Relaxed structures: CoNi

Films of CoNi with (10-11) faces were cut to different thicknesses. Each has the bulk's composition, and bare surfaces. Indices refer to the conventional cell of the ordered crystal (P-3m1). On the hexagonal axes of the simpler crystal in which Co and Ni aren't told apart, (10-11) is of the type {20-21}. The in-plane lattice was held at the bulk's, and all atoms relaxed.

CoNi (P-3m1), spin-polarized, relaxed in PBEsol:
{"group": "P-3m1", "cell": {"a": 2.456, "c": 7.96}, "sites": [["Co", "2d", "1/3", "2/3", 0.1221], ["Ni", "2d", "1/3", "2/3", 0.6275]]}

The (10-11) surface of CoNi (P-3m1), 4.1 Å film, spin-polarized, relaxed in PBEsol:
8
Lattice="8.3307 0 0 -0.362 2.429 0 0 0 16.9483" pbc="T T F"
Ni 2.718 1.646 6.652
Co 0.615 1.333 7.502
Co 6.726 2.244 7.542
Ni 4.398 1.897 8.251
Ni 2.485 0.37 8.697
Co 0.157 0.023 9.406
Co 6.267 0.934 9.446
Ni 4.165 0.621 10.296

The (10-11) surface of CoNi (P-3m1), 4.1 Å film, spin-polarized, relaxed in r2SCAN:
8
Lattice="8.4204 0.009 0 -0.3632 2.4374 0 0 0 16.9483" pbc="T T F"
Ni 2.762 1.657 6.628
Co 0.651 1.343 7.468
Co 6.748 2.251 7.565
Ni 4.43 1.906 8.264
Ni 2.529 0.377 8.684
Co 0.212 0.032 9.384
Co 6.308 0.94 9.481
Ni 4.198 0.626 10.32

The (10-11) surface of CoNi (P-3m1), 6.2 Å film, spin-polarized, relaxed in PBEsol:
12
Lattice="8.3307 0 0 -0.362 2.429 0 0 0 19.003" pbc="T T F"
Ni 2.77 1.654 6.632
Co 0.584 1.328 7.412
Co 6.722 2.243 7.57
Ni 4.426 1.901 8.314
Ni 2.464 0.367 8.612
Co 0.212 0.032 9.443
Co 6.309 0.94 9.56
Ni 4.057 0.605 10.391
Ni 1.733 1.5 10.689
Co 7.767 1.157 11.433
Co 5.575 2.072 11.591
Ni 3.389 1.747 12.371

The (10-11) surface of CoNi (P-3m1), 6.2 Å film, spin-polarized, relaxed in r2SCAN:
12
Lattice="8.4204 0.009 0 -0.3632 2.4374 0 0 0 19.003" pbc="T T F"
Ni 2.837 1.669 6.604
Co 0.657 1.344 7.373
Co 6.741 2.25 7.617
Ni 4.458 1.91 8.328
Ni 2.518 0.375 8.595
Co 0.262 0.039 9.398
Co 6.33 0.943 9.605
Ni 4.074 0.607 10.408
Ni 1.771 1.51 10.675
Co 7.909 1.179 11.386
Co 5.571 2.076 11.63
Ni 3.392 1.751 12.399

The (10-11) surface of CoNi (P-3m1), 8.2 Å film, spin-polarized, relaxed in PBEsol:
16
Lattice="8.3307 0 0 -0.362 2.429 0 0 0 21.0577" pbc="T T F"
Ni 2.782 1.656 6.629
Co 0.593 1.33 7.41
Co 6.721 2.243 7.575
Ni 4.432 1.902 8.33
Ni 2.481 0.37 8.607
Co 0.193 0.029 9.417
Co 6.3 0.939 9.564
Ni 4.06 0.605 10.42
Ni 1.737 1.5 10.638
Co 7.828 1.166 11.494
Co 5.604 2.077 11.64
Ni 3.316 1.736 12.451
Ni 1.365 0.203 12.728
Co 7.044 2.291 13.483
Co 5.204 0.776 13.648
Ni 3.015 0.449 14.428

The (10-11) surface of CoNi (P-3m1), 8.2 Å film, spin-polarized, relaxed in r2SCAN:
16
Lattice="8.4204 0.009 0 -0.3632 2.4374 0 0 0 21.0577" pbc="T T F"
Ni 2.85 1.67 6.604
Co 0.67 1.346 7.368
Co 6.741 2.25 7.573
Ni 4.486 1.914 8.337
Ni 2.536 0.378 8.595
Co 0.211 0.031 9.362
Co 6.363 0.948 9.591
Ni 4.101 0.611 10.435
Ni 1.761 1.508 10.623
Co 7.92 1.18 11.467
Co 5.651 2.088 11.695
Ni 3.325 1.741 12.463
Ni 1.376 0.205 12.72
Co 7.178 2.315 13.485
Co 5.191 0.774 13.69
Ni 3.012 0.449 14.454
